Monoclinic Li3Au8 from first principles

This crystal was derived from Pd3Au8 (C2/m) by replacing Pd by Li.

VASP relaxed the cell in r2SCAN, with PBE PAW potentials (Li_sv, Au), a 520 eV cutoff, Gaussian smearing of 0.1 eV. A copy was also relaxed with PBEsol (VASP) and the machine-learned potential SevenNet-0.

Computing times, on virtual CPUs of a shared Intel Xeon server
Method | k-points | One run
r2SCAN (VASP) | 9×9×3 | not given
r2SCAN (GPAW) | 9×9×3 | 4.6 min on 8 CPUs
PBEsol (VASP) | 9×9×3 | not given
MS-PBEl (VASP) | 9×9×3 | not given
SevenNet-0 | n/a | under 1 s on 1 CPU
One run is the wall time to compute the 11-atom cell from scratch, at fixed geometry with those k-points, plus any analysis of its bands, orbitals and charges, which differs between methods.

The density of states is a broadened average over interpolated bands, and can be 20% or more from the value at the Fermi level itself.

Method | Formation energy (eV/atom) | Volume per atom (Å³) | Bulk modulus (GPa) | Density of states within 0.4 eV of E_F (states/eV per atom)
r2SCAN | −0.383 | 16.46 | n/a | 0.24
PBEsol | −0.351 | 15.96 | n/a | 0.26
SevenNet-0 | −0.364 | 16.99 | 95 | n/a

It has no band gap in r2SCAN, and the states at the Fermi level are mainly Au d, Au p and Au s.

At 0 K, SevenNet-0 finds no imaginary vibration in a supercell of 44 atoms.

The crystal is monoclinic (C2/m). Its primitive cell in fractional coordinates:
a, b, c = 4.978, 4.978, 10.225 Å; α, β, γ = 103.56°, 103.56°, 47.66°
Li 0 0 0
Li 0.0952 0.0952 0.6384
Li 0.9048 0.9048 0.3616
Au 0.1834 0.1834 0.2725
Au 0.8166 0.8166 0.7275
Au 0.2737 0.2737 0.9107
Au 0.7263 0.7263 0.0893
Au 0.3669 0.3669 0.5447
Au 0.6331 0.6331 0.4553
Au 0.4559 0.4559 0.1843
Au 0.5441 0.5441 0.8157